Relaxed structures: LaNiZn

In LaNiZn, every Zn atom was replaced by Li, Al or Ag. Each began in the structure of LaNiZn, and the atoms and the lattice relaxed within its symmetry.

LaNiAl (P-62m), held on the lattice of LaNiZn, relaxed in PBE (VASP):
{"group": "P-62m", "cell": {"a": 7.288, "c": 3.943}, "sites": [["Al", "3g", 0, 0.2235, 0.5], ["La", "3f", 0, 0.5763, 0], ["Ni", "1a", 0, 0, 0], ["Ni", "2d", "1/3", "2/3", 0.5]]}
